Relaxed structures: Ti3CrN4

One point defect at a time was put into Ti3CrN4: Cr-on-Ti antisite (site 2 of 2); Cr vacancy. The perfect cell has 32 atoms. Its lattice was held, and the atoms relaxed.

A neutral Cr-on-Ti antisite (site 2 of 2) in Ti3CrN4 (P4/mmm), 32-atom cell, spin-polarized, relaxed in r2SCAN (VASP):
{"group": "I4/mmm", "cell": {"a": 5.976, "c": 16.843}, "sites": [["Cr", "2a", 0, 0, 0], ["Cr", "4d", 0, 0.5, 0.25], ["Cr", "4e", 0, 0, 0.2513], ["N", "4e", 0, 0, 0.1257], ["N", "4e", 0, 0, 0.3748], ["N", "8f", 0.25, 0.25, 0.25], ["N", "8g", 0, 0.5, 0.127], ["N", "8h", 0.2481, 0.2481, 0], ["Ti", "2b", 0, 0, 0.5], ["Ti", "4c", 0, 0.5, 0], ["Ti", "16m", 0.2491, 0.2491, 0.1265]]}

A neutral Cr-on-Ti antisite (site 2 of 2) in Ti3CrN4 (P4/mmm), 32-atom cell, spin-polarized, relaxed in PBEsol (VASP):
{"group": "I4/mmm", "cell": {"a": 5.917, "c": 16.633}, "sites": [["Cr", "2a", 0, 0, 0], ["Cr", "4d", 0, 0.5, 0.25], ["Cr", "4e", 0, 0, 0.2526], ["N", "4e", 0, 0, 0.1263], ["N", "4e", 0, 0, 0.3747], ["N", "8f", 0.25, 0.25, 0.25], ["N", "8g", 0, 0.5, 0.1267], ["N", "8h", 0.2483, 0.2483, 0], ["Ti", "2b", 0, 0, 0.5], ["Ti", "4c", 0, 0.5, 0], ["Ti", "16m", 0.2486, 0.2486, 0.1282]]}

A neutral Cr vacancy in Ti3CrN4 (P4/mmm), 32-atom cell, spin-polarized, relaxed in r2SCAN (VASP):
{"group": "I4/mmm", "cell": {"a": 5.976, "c": 16.843}, "sites": [["Cr", "2b", 0, 0, 0.5], ["Cr", "4c", 0, 0.5, 0], ["N", "4e", 0, 0, 0.1283], ["N", "4e", 0, 0, 0.3771], ["N", "8f", 0.25, 0.25, 0.25], ["N", "8g", 0, 0.5, 0.1229], ["N", "8h", 0.2417, 0.2417, 0.5], ["Ti", "4d", 0, 0.5, 0.25], ["Ti", "4e", 0, 0, 0.2528], ["Ti", "16m", 0.2446, 0.2446, 0.1187]]}

A neutral Cr vacancy in Ti3CrN4 (P4/mmm), 32-atom cell, spin-polarized, relaxed in PBEsol (VASP):
{"group": "I4/mmm", "cell": {"a": 5.917, "c": 16.633}, "sites": [["Cr", "2b", 0, 0, 0.5], ["Cr", "4c", 0, 0.5, 0], ["N", "4e", 0, 0, 0.1279], ["N", "4e", 0, 0, 0.3781], ["N", "8f", 0.25, 0.25, 0.25], ["N", "8g", 0, 0.5, 0.1231], ["N", "8h", 0.2427, 0.2427, 0.5], ["Ti", "4d", 0, 0.5, 0.25], ["Ti", "4e", 0, 0, 0.2533], ["Ti", "16m", 0.2464, 0.2464, 0.1181]]}
